Relaxed structures: RuPd2Ni3Si3

Biaxial strain was applied to RuPd2Ni3Si3 in the (001) plane. Positive strain is tensile. Indices refer to the conventional cell of the ordered crystal (Amm2). On the hexagonal axes of the simpler crystal in which Ru and Pd aren't told apart, (001) is of the type {11-20}. The atoms and the rest of the lattice relaxed, so that the only stress is the imposed one.

RuPd2Ni3Si3 (Amm2), -1.5% biaxial strain in the (001) plane, relaxed in PBEsol (GPAW):
{"group": "Amm2", "cell": {"a": 3.561, "b": 9.862, "c": 6.192}, "sites": [["Ni", "2a", 0, 0, 0.7584], ["Ni", "4d", 0, 0.1276, 0.1238], ["Pd", "4e", 0.5, 0.2065, 0.7968], ["Ru", "2b", 0.5, 0, 0.401], ["Si", "2b", 0.5, 0, 0.0094], ["Si", "4d", 0, 0.1596, 0.4949]]}

RuPd2Ni3Si3 (Amm2), +1.5% biaxial strain in the (001) plane, relaxed in PBEsol (GPAW):
{"group": "Amm2", "cell": {"a": 3.67, "b": 10.163, "c": 5.967}, "sites": [["Ni", "2a", 0, 0, 0.7567], ["Ni", "4d", 0, 0.1265, 0.1219], ["Pd", "4e", 0.5, 0.206, 0.7947], ["Ru", "2b", 0.5, 0, 0.4087], ["Si", "2b", 0.5, 0, 0.0077], ["Si", "4d", 0, 0.1608, 0.4968]]}

RuPd2Ni3Si3 (Amm2), +3% biaxial strain in the (001) plane, relaxed in PBEsol (GPAW):
{"group": "Amm2", "cell": {"a": 3.724, "b": 10.313, "c": 5.859}, "sites": [["Ni", "2a", 0, 0, 0.2445], ["Ni", "4d", 0, 0.1261, 0.8793], ["Pd", "4e", 0.5, 0.2057, 0.2062], ["Ru", "2b", 0.5, 0, 0.5877], ["Si", "2b", 0.5, 0, 0.994], ["Si", "4d", 0, 0.1615, 0.5014]]}

RuPd2Ni3Si3 (Amm2), +3% biaxial strain in the (001) plane, other dimensions held, relaxed in PBEsol (GPAW):
{"group": "Amm2", "cell": {"a": 3.724, "b": 10.313, "c": 6.076}, "sites": [["Ni", "2a", 0, 0, 0.756], ["Ni", "4d", 0, 0.1269, 0.122], ["Pd", "4e", 0.5, 0.2055, 0.7968], ["Ru", "2b", 0.5, 0, 0.4057], ["Si", "2b", 0.5, 0, 0.0083], ["Si", "4d", 0, 0.16, 0.4961]]}
